Relaxed structures: NaMgAs

A uniaxial stress strained NaMgAs along [100]. Positive strain is tensile. Indices refer to the conventional cell of the ordered crystal (P4/nmm). The atoms and the rest of the lattice relaxed, so that the only stress is the imposed one.

NaMgAs (P4/nmm), relaxed in LDA (CP2K):
{"group": "P4/nmm", "origin": 2, "cell": {"a": 4.337, "c": 7.043}, "sites": [["As", "2c", 0.25, 0.25, 0.7798], ["Mg", "2a", 0.25, 0.75, 0], ["Na", "2c", 0.25, 0.25, 0.3693]]}

NaMgAs (P4/nmm), -0.5% uniaxial strain along [100], relaxed in r2SCAN (our DFT code):
{"group": "Pmmn", "origin": 2, "cell": {"a": 4.373, "b": 4.395, "c": 7.118}, "sites": [["As", "2b", 0.25, 0.75, 0.216], ["Mg", "2a", 0.25, 0.25, 0.0003], ["Na", "2b", 0.25, 0.75, 0.6327]]}

NaMgAs (P4/nmm), -0.5% uniaxial strain along [100], relaxed in PBEsol (VASP):
{"group": "Pmmn", "origin": 2, "cell": {"a": 4.354, "b": 4.376, "c": 7.13}, "sites": [["As", "2b", 0.25, 0.75, 0.2184], ["Mg", "2a", 0.25, 0.25, 0.0003], ["Na", "2b", 0.25, 0.75, 0.634]]}

NaMgAs (P4/nmm), -0.5% uniaxial strain along [100], relaxed in LDA (CP2K):
{"group": "Pmmn", "origin": 2, "cell": {"a": 4.315, "b": 4.337, "c": 7.054}, "sites": [["As", "2b", 0.25, 0.75, 0.2205], ["Mg", "2a", 0.25, 0.25, 0], ["Na", "2b", 0.25, 0.75, 0.6307]]}

NaMgAs (P4/nmm), -1% uniaxial strain along [100], relaxed in r2SCAN (our DFT code):
{"group": "Pmmn", "origin": 2, "cell": {"a": 4.351, "b": 4.395, "c": 7.128}, "sites": [["As", "2b", 0.25, 0.75, 0.2164], ["Mg", "2a", 0.25, 0.25, 0.0005], ["Na", "2b", 0.25, 0.75, 0.6327]]}

NaMgAs (P4/nmm), -1% uniaxial strain along [100], relaxed in PBEsol (VASP):
{"group": "Pmmn", "origin": 2, "cell": {"a": 4.332, "b": 4.376, "c": 7.14}, "sites": [["As", "2b", 0.25, 0.75, 0.2188], ["Mg", "2a", 0.25, 0.25, 0.0006], ["Na", "2b", 0.25, 0.75, 0.634]]}

NaMgAs (P4/nmm), -1% uniaxial strain along [100], relaxed in LDA (CP2K):
{"group": "Pmmn", "origin": 2, "cell": {"a": 4.294, "b": 4.337, "c": 7.063}, "sites": [["As", "2b", 0.25, 0.75, 0.2209], ["Mg", "2a", 0.25, 0.25, 0.0003], ["Na", "2b", 0.25, 0.75, 0.6307]]}

NaMgAs (P4/nmm), -1.5% uniaxial strain along [100], relaxed in r2SCAN (our DFT code):
{"group": "Pmmn", "origin": 2, "cell": {"a": 4.329, "b": 4.395, "c": 7.139}, "sites": [["As", "2b", 0.25, 0.75, 0.2167], ["Mg", "2a", 0.25, 0.25, 0.0008], ["Na", "2b", 0.25, 0.75, 0.6327]]}

NaMgAs (P4/nmm), -1.5% uniaxial strain along [100], relaxed in PBEsol (VASP):
{"group": "Pmmn", "origin": 2, "cell": {"a": 4.31, "b": 4.377, "c": 7.151}, "sites": [["As", "2b", 0.25, 0.75, 0.2191], ["Mg", "2a", 0.25, 0.25, 0.001], ["Na", "2b", 0.25, 0.75, 0.634]]}

NaMgAs (P4/nmm), -1.5% uniaxial strain along [100], relaxed in LDA (CP2K):
{"group": "Pmmn", "origin": 2, "cell": {"a": 4.272, "b": 4.337, "c": 7.072}, "sites": [["As", "2b", 0.25, 0.75, 0.2212], ["Mg", "2a", 0.25, 0.25, 0.0002], ["Na", "2b", 0.25, 0.75, 0.6308]]}

NaMgAs (P4/nmm), -1.5% uniaxial strain along [100], other dimensions held, relaxed in r2SCAN (our DFT code):
{"group": "Pmmn", "origin": 2, "cell": {"a": 4.329, "b": 4.395, "c": 7.107}, "sites": [["As", "2b", 0.25, 0.75, 0.217], ["Mg", "2a", 0.25, 0.25, 0.0008], ["Na", "2b", 0.25, 0.75, 0.6328]]}

NaMgAs (P4/nmm), -1.5% uniaxial strain along [100], other dimensions held, relaxed in PBEsol (VASP):
{"group": "Pmmn", "origin": 2, "cell": {"a": 4.31, "b": 4.376, "c": 7.119}, "sites": [["As", "2b", 0.25, 0.75, 0.2195], ["Mg", "2a", 0.25, 0.25, 0.001], ["Na", "2b", 0.25, 0.75, 0.6341]]}

NaMgAs (P4/nmm), -1.5% uniaxial strain along [100], other dimensions held, relaxed in LDA (CP2K):
{"group": "Pmmn", "origin": 2, "cell": {"a": 4.272, "b": 4.337, "c": 7.044}, "sites": [["As", "2b", 0.25, 0.75, 0.2216], ["Mg", "2a", 0.25, 0.25, 0.0002], ["Na", "2b", 0.25, 0.75, 0.631]]}
